Relaxed structures: Ti3IrPdIn3

In Ti3IrPdIn3, every Ti atom was replaced by Zr, Nb or Hf. Each began in the structure of Ti3IrPdIn3, and the atoms and the lattice relaxed within its symmetry.

Ti3IrPdIn3 (P-6), relaxed in PBEsol (VASP):
{"group": "P-6", "cell": {"a": 7.307, "c": 3.031}, "sites": [["In", "3k", 0.0993, 0.4238, 0.5], ["Ir", "1f", "2/3", "1/3", 0.5], ["Pd", "1b", 0, 0, 0.5], ["Ti", "3j", 0.3472, 0.2642, 0]]}

Zr3IrPdIn3 (P-6), unstable to distortion according to a learned potential, relaxed in PBEsol (VASP):
{"group": "P-6", "cell": {"a": 7.407, "c": 3.354}, "sites": [["In", "3k", 0.103, 0.429, 0.5], ["Ir", "1f", "2/3", "1/3", 0.5], ["Pd", "1b", 0, 0, 0.5], ["Zr", "3j", 0.3459, 0.2558, 0]]}

Nb3IrPdIn3 (P-6), relaxed in PBEsol (VASP):
{"group": "P-6", "cell": {"a": 7.578, "c": 2.914}, "sites": [["In", "3k", 0.0934, 0.4206, 0.5], ["Ir", "1f", "2/3", "1/3", 0.5], ["Nb", "3j", 0.3418, 0.2789, 0], ["Pd", "1b", 0, 0, 0.5]]}

Hf3IrPdIn3 (P-6), relaxed in PBEsol (VASP):
{"group": "P-6", "cell": {"a": 7.382, "c": 3.304}, "sites": [["Hf", "3j", 0.3456, 0.2556, 0], ["In", "3k", 0.1039, 0.4295, 0.5], ["Ir", "1f", "2/3", "1/3", 0.5], ["Pd", "1b", 0, 0, 0.5]]}

Hf3IrPdIn3 (P-6), held on the lattice of Ti3IrPdIn3, relaxed in r2SCAN (VASP):
{"group": "P-6", "cell": {"a": 7.35, "c": 3.072}, "sites": [["Hf", "3j", 0.3392, 0.2595, 0], ["In", "3k", 0.1041, 0.4331, 0.5], ["Ir", "1f", "2/3", "1/3", 0.5], ["Pd", "1b", 0, 0, 0.5]]}

Hf3IrPdIn3 (P-6), held on the lattice of Ti3IrPdIn3, relaxed in PBEsol (VASP):
{"group": "P-6", "cell": {"a": 7.306, "c": 3.031}, "sites": [["Hf", "3j", 0.3385, 0.2603, 0], ["In", "3k", 0.1036, 0.4331, 0.5], ["Ir", "1f", "2/3", "1/3", 0.5], ["Pd", "1b", 0, 0, 0.5]]}
